Relaxed structures: TiNb2Ga2

Films of TiNb2Ga2 were cut with (100) or (101) faces. Each has the bulk's composition, and bare surfaces. Indices refer to the conventional cell of the ordered crystal (P4/mbm). The in-plane lattice was held at the bulk's, and all atoms relaxed.

The (100) surface of TiNb2Ga2 (P4/mbm), 13.6 Å film, relaxed in r2SCAN:
20
Lattice="6.8708 0 0 0 3.5141 0 0 0 25.6041" pbc="T T F"
Ga 0.759 0 6.599
Nb 5.536 1.757 6.667
Ti 3.539 0 7.714
Ga 6.069 0 8.588
Nb 1.247 1.757 8.725
Nb 4.628 1.757 9.87
Ga 2.542 0 10.206
Ti 0.021 0 11.114
Ga 4.325 0 11.945
Nb 2.252 1.757 12.268
Nb 5.687 1.757 13.336
Ga 0.89 0 13.659
Ti 3.456 0 14.49
Ga 5.977 0 15.398
Nb 1.193 1.757 15.734
Nb 4.683 1.757 16.879
Ga 2.634 0 17.016
Ti 0.104 0 17.89
Nb 2.101 1.757 18.937
Ga 4.194 0 19.005

The (100) surface of TiNb2Ga2 (P4/mbm), 13.6 Å film, relaxed in PBEsol:
20
Lattice="6.8239 0 0 0 3.4906 0 0 0 25.6041" pbc="T T F"
Ga 0.752 0 6.615
Nb 5.467 1.745 6.719
Ti 3.51 0 7.742
Ga 6.034 0 8.618
Nb 1.247 1.745 8.751
Nb 4.601 1.745 9.89
Ga 2.527 0 10.221
Ti 0.027 0 11.124
Ga 4.302 0 11.951
Nb 2.239 1.745 12.27
Nb 5.651 1.745 13.334
Ga 0.891 0 13.653
Ti 3.439 0 14.48
Ga 5.939 0 15.384
Nb 1.189 1.745 15.714
Nb 4.659 1.745 16.853
Ga 2.622 0 16.986
Ti 0.098 0 17.862
Nb 2.055 1.745 18.885
Ga 4.164 0 18.989

The (101) surface of TiNb2Ga2 (P4/mbm), 12.4 Å film, relaxed in r2SCAN:
40
Lattice="6.8708 0 0 0 7.7173 0 0 0 24.9617" pbc="T T F"
Ga 2.651 4.99 6.718
Nb 5.538 1.675 6.765
Ga 4.326 6.898 7.2
Ti 0.009 5.936 7.311
Nb 0.87 3.289 7.582
Ga 0.926 0.675 7.932
Nb 4.808 4.213 8.087
Ti 3.527 1.405 8.599
Nb 2.259 6.427 9.089
Ga 6.025 2.145 9.231
Nb 5.69 7.233 9.509
Ga 2.548 3.756 9.618
Ti 6.867 4.504 10.171
Ga 4.304 5.285 10.547
Nb 1.309 1.685 10.662
Nb 4.541 2.68 11.23
Ga 0.867 6.774 11.27
Ti 3.421 7.555 11.69
Ga 5.985 0.654 12.017
Nb 2.236 4.744 12.218
Nb 5.671 5.735 12.743
Ga 2.549 2.107 12.944
Ti 6.856 2.923 13.272
Nb 1.106 0.081 13.731
Ga 4.302 3.705 13.692
Nb 4.744 1.076 14.299
Ga 0.869 5.194 14.415
Ti 3.432 5.974 14.791
Ga 5.983 6.723 15.344
Nb 2.255 3.245 15.452
Ga 2.59 0.616 15.731
Nb 5.695 4.051 15.872
Ti 0.091 1.356 16.363
Nb 1.373 6.266 16.874
Ga 4.362 2.086 17.03
Nb 4.305 7.189 17.38
Ti 3.444 4.542 17.651
Ga 0.89 3.58 17.762
Nb 2.103 1.086 18.197
Ga 6.086 5.488 18.244

The (101) surface of TiNb2Ga2 (P4/mbm), 12.4 Å film, relaxed in PBEsol:
40
Lattice="6.8239 0 0 0 7.6648 0 0 0 24.9617" pbc="T T F"
Ga 2.639 4.943 6.743
Nb 5.506 1.676 6.815
Ga 4.288 6.857 7.238
Ti 0.008 5.878 7.355
Nb 0.857 3.265 7.619
Ga 0.931 0.664 7.949
Nb 4.783 4.184 8.134
Ti 3.499 1.4 8.629
Nb 2.243 6.378 9.111
Ga 5.989 2.125 9.271
Nb 5.658 7.176 9.516
Ga 2.526 3.727 9.637
Ti 6.82 4.471 10.186
Ga 4.272 5.255 10.566
Nb 1.314 1.662 10.678
Nb 4.498 2.665 11.243
Ga 0.86 6.72 11.274
Ti 3.392 7.509 11.694
Ga 5.938 0.651 12.009
Nb 2.218 4.707 12.219
Nb 5.63 5.7 12.742
Ga 2.526 2.092 12.952
Ti 6.804 2.898 13.267
Nb 1.086 0.077 13.719
Ga 4.272 3.687 13.687
Nb 4.726 1.081 14.284
Ga 0.86 5.152 14.396
Ti 3.408 5.936 14.776
Ga 5.938 6.68 15.325
Nb 2.246 3.231 15.446
Ga 2.577 0.618 15.691
Nb 5.655 4.029 15.851
Ti 0.087 1.342 16.332
Nb 1.371 6.223 16.828
Ga 4.343 2.078 17.013
Nb 4.269 7.142 17.343
Ti 3.42 4.529 17.606
Ga 0.876 3.55 17.723
Nb 2.094 1.066 18.146
Ga 6.051 5.465 18.218
